Relaxed structures: Li5Sn2

In Li5Sn2, every Sn atom was replaced by Zn, Zr or Cd. Each began in the structure of Li5Sn2, and the atoms and the lattice relaxed within its symmetry.

Li5Sn2 (R-3m), relaxed in PBEsol (our DFT code):
{"group": "R-3m", "cell": {"a": 4.666, "c": 19.559}, "sites": [["Li", "3b", 0, 0, 0.5], ["Li", "6c", 0, 0, 0.2137], ["Li", "6c", 0, 0, 0.3538], ["Sn", "6c", 0, 0, 0.0736]]}

Li5Sn2 (R-3m), relaxed in LDA (GPAW):
{"group": "R-3m", "cell": {"a": 4.596, "c": 19.291}, "sites": [["Li", "3b", 0, 0, 0.5], ["Li", "6c", 0, 0, 0.2135], ["Li", "6c", 0, 0, 0.3537], ["Sn", "6c", 0, 0, 0.0737]]}

Li5Sn2 (R-3m), relaxed in r2SCAN (our DFT code):
{"group": "R-3m", "cell": {"a": 4.714, "c": 19.691}, "sites": [["Li", "3b", 0, 0, 0.5], ["Li", "6c", 0, 0, 0.2134], ["Li", "6c", 0, 0, 0.3544], ["Sn", "6c", 0, 0, 0.0731]]}

Li5Sn2 (R-3m), relaxed in PW91 (SIESTA):
{"group": "R-3m", "cell": {"a": 4.722, "c": 19.888}, "sites": [["Li", "3b", 0, 0, 0.5], ["Li", "6c", 0, 0, 0.2152], ["Li", "6c", 0, 0, 0.3557], ["Sn", "6c", 0, 0, 0.0742]]}

Li5Zn2 (R-3m), relaxed in PBEsol (our DFT code):
{"group": "R-3m", "cell": {"a": 4.473, "c": 18.846}, "sites": [["Li", "3b", 0, 0, 0.5], ["Li", "6c", 0, 0, 0.2121], ["Li", "6c", 0, 0, 0.3552], ["Zn", "6c", 0, 0, 0.0675]]}

Li5Zn2 (R-3m), relaxed in LDA (GPAW):
{"group": "R-3m", "cell": {"a": 4.397, "c": 18.479}, "sites": [["Li", "3b", 0, 0, 0.5], ["Li", "6c", 0, 0, 0.2121], ["Li", "6c", 0, 0, 0.3551], ["Zn", "6c", 0, 0, 0.0673]]}

Li5Zn2 (R-3m), relaxed in r2SCAN (our DFT code):
{"group": "R-3m", "cell": {"a": 4.515, "c": 18.993}, "sites": [["Li", "3b", 0, 0, 0.5], ["Li", "6c", 0, 0, 0.2119], ["Li", "6c", 0, 0, 0.3551], ["Zn", "6c", 0, 0, 0.067]]}

Li5Zn2 (R-3m), relaxed in PW91 (SIESTA):
{"group": "R-3m", "cell": {"a": 4.48, "c": 19.022}, "sites": [["Li", "3b", 0, 0, 0.5], ["Li", "6c", 0, 0, 0.212], ["Li", "6c", 0, 0, 0.3553], ["Zn", "6c", 0, 0, 0.0689]]}

Li5Zr2 (R-3m), relaxed in LDA (GPAW):
{"group": "R-3m", "cell": {"a": 4.729, "c": 19.89}, "sites": [["Li", "3b", 0, 0, 0.5], ["Li", "6c", 0, 0, 0.2055], ["Li", "6c", 0, 0, 0.3443], ["Zr", "6c", 0, 0, 0.0598]]}

Li5Zr2 (R-3m), relaxed in r2SCAN (our DFT code):
{"group": "R-3m", "cell": {"a": 4.855, "c": 20.647}, "sites": [["Li", "3b", 0, 0, 0.5], ["Li", "6c", 0, 0, 0.2043], ["Li", "6c", 0, 0, 0.3434], ["Zr", "6c", 0, 0, 0.0586]]}

Li5Zr2 (R-3m), relaxed in PW91 (SIESTA):
{"group": "R-3m", "cell": {"a": 4.844, "c": 20.424}, "sites": [["Li", "3b", 0, 0, 0.5], ["Li", "6c", 0, 0, 0.205], ["Li", "6c", 0, 0, 0.3436], ["Zr", "6c", 0, 0, 0.0612]]}

Li5Cd2 (R-3m), relaxed in PBEsol (our DFT code):
{"group": "R-3m", "cell": {"a": 4.629, "c": 20.018}, "sites": [["Cd", "6c", 0, 0, 0.0722], ["Li", "3b", 0, 0, 0.5], ["Li", "6c", 0, 0, 0.2125], ["Li", "6c", 0, 0, 0.3546]]}

Li5Cd2 (R-3m), relaxed in LDA (GPAW):
{"group": "R-3m", "cell": {"a": 4.542, "c": 19.598}, "sites": [["Cd", "6c", 0, 0, 0.072], ["Li", "3b", 0, 0, 0.5], ["Li", "6c", 0, 0, 0.2124], ["Li", "6c", 0, 0, 0.3545]]}

Li5Cd2 (R-3m), relaxed in r2SCAN (our DFT code):
{"group": "R-3m", "cell": {"a": 4.684, "c": 20.231}, "sites": [["Cd", "6c", 0, 0, 0.0719], ["Li", "3b", 0, 0, 0.5], ["Li", "6c", 0, 0, 0.2124], ["Li", "6c", 0, 0, 0.3548]]}

Li5Cd2 (R-3m), relaxed in PW91 (SIESTA):
{"group": "R-3m", "cell": {"a": 4.66, "c": 20.215}, "sites": [["Cd", "6c", 0, 0, 0.0732], ["Li", "3b", 0, 0, 0.5], ["Li", "6c", 0, 0, 0.2128], ["Li", "6c", 0, 0, 0.3548]]}

Li5Zn2 (R-3m), held on the lattice of Li5Sn2, relaxed in PBEsol (our DFT code):
{"group": "R-3m", "cell": {"a": 4.666, "c": 19.559}, "sites": [["Li", "3b", 0, 0, 0.5], ["Li", "6c", 0, 0, 0.2119], ["Li", "6c", 0, 0, 0.3557], ["Zn", "6c", 0, 0, 0.066]]}

Li5Zn2 (R-3m), held on the lattice of Li5Sn2, relaxed in LDA (GPAW):
{"group": "R-3m", "cell": {"a": 4.596, "c": 19.292}, "sites": [["Li", "3b", 0, 0, 0.5], ["Li", "6c", 0, 0, 0.2119], ["Li", "6c", 0, 0, 0.3557], ["Zn", "6c", 0, 0, 0.0655]]}

Li5Zn2 (R-3m), held on the lattice of Li5Sn2, relaxed in r2SCAN (our DFT code):
{"group": "R-3m", "cell": {"a": 4.714, "c": 19.692}, "sites": [["Li", "3b", 0, 0, 0.5], ["Li", "6c", 0, 0, 0.2115], ["Li", "6c", 0, 0, 0.3556], ["Zn", "6c", 0, 0, 0.0653]]}

Li5Zn2 (R-3m), held on the lattice of Li5Sn2, relaxed in PW91 (SIESTA):
{"group": "R-3m", "cell": {"a": 4.722, "c": 19.891}, "sites": [["Li", "3b", 0, 0, 0.5], ["Li", "6c", 0, 0, 0.2117], ["Li", "6c", 0, 0, 0.3558], ["Zn", "6c", 0, 0, 0.0674]]}
